Magnetic moments of Eu2Nd3Ni2 (C2/c)

The starting structure is that of Nd5Co2 (C2/c), with the Nd on one of its sites replaced by Eu, and Co replaced by Ni.

VASP relaxed the atoms and the lattice in PBE+U, with PBE PAW potentials (Ni_pv, Nd_3, Eu), a 520 eV cutoff, Gaussian smearing of 0.1 eV, U = 6 eV on Eu f and 4×4×4 k-points along the computed cell's own vectors. The spins are collinear and spin–orbit coupling is left out, so no moment has an orbital part. An atom's moment is the part within a sphere round it, so the atoms' moments needn't add up to the cell's. In a test, a search of spin orders like the one below ended with antiparallel spins for three in four known antiferromagnets, and with parallel ones for seven in eight ferromagnets.

Computing times, on virtual CPUs of a shared server
Method | k-points | Work | Runs | Total CPU time
PBE+U (VASP) | 4×4×4 | 1 cell of 14 atoms, relaxed | 5 | 70 h
A total includes any relaxation, mostly from another method's geometry, and further runs for band edges, spin states, other properties or references, whose cells and meshes can differ.

The 4f electrons of Nd are frozen in the core, as in Nd³⁺, so no computed moment includes theirs. By Hund's rules the free ion has 3.27 μB, from spin and orbit together, and a crystal's field can lower that. The PBE+U formation energy is against the pure elements, each relaxed by the same method, and has no fitted corrections. In a test on known compounds, such values lay typically 0.05 eV per atom from measured enthalpies, and over 0.18 in one case of ten. It doesn't show whether the crystal is stable against other compounds.

The crystal is monoclinic (C2/c). Its 14-atom cell in JSON:
{"lattice_angstrom": [[8.6474, -3.3064, -0.1173], [8.6474, 3.3064, -0.1173], [-0.7562, 0.0, 7.2667]], "species": ["Ni", "Ni", "Ni", "Ni", "Nd", "Nd", "Nd", "Nd", "Nd", "Nd", "Eu", "Eu", "Eu", "Eu"], "fractional": [[0.381, 0.8049, 0.5737], [0.1951, 0.619, 0.9263], [0.619, 0.1951, 0.4263], [0.8049, 0.381, 0.0737], [0.1896, 0.9873, 0.9148], [0.0127, 0.8104, 0.5852], [0.8104, 0.0127, 0.0852], [0.9873, 0.1896, 0.4148], [0.5744, 0.4256, 0.75], [0.4256, 0.5744, 0.25], [0.7764, 0.6463, 0.8169], [0.3537, 0.2236, 0.6831], [0.2236, 0.3537, 0.1831], [0.6463, 0.7764, 0.3169]]}

Spin moments in μB, without the 4f electrons of Nd, in the same order of atoms:
PBE+U: −0.04 −0.04 −0.04 −0.04 0.04 0.04 0.04 0.04 0.03 0.03 6.82 6.82 6.82 6.82

Net spin moment of the 14-atom cell, without the 4f electrons of Nd: PBE+U gives 30.23 μB
Formation energy: PBE+U gives −0.129 eV/atom
Volume: PBE+U gives 29.64 Å³ per atom

In PBE+U the state given has parallel spins, and no gap or one of under 0.1 eV. Its spins started with sizes of 1.5 μB on Ni and 7 μB on Eu. The crystal was first relaxed from a start with the spin of Eu opposed to those of the 3d metals, and two other patterns of signs were then tried at that geometry. The first state is the one given. The nearest other had antiparallel spins that cancel, and lay 28 meV per atom of Eu above it. An order that wasn't tried may lie lower. The relaxation kept the symmetry of the atoms and their starting spins. Any distortions of under 0.02 Å were then averaged out.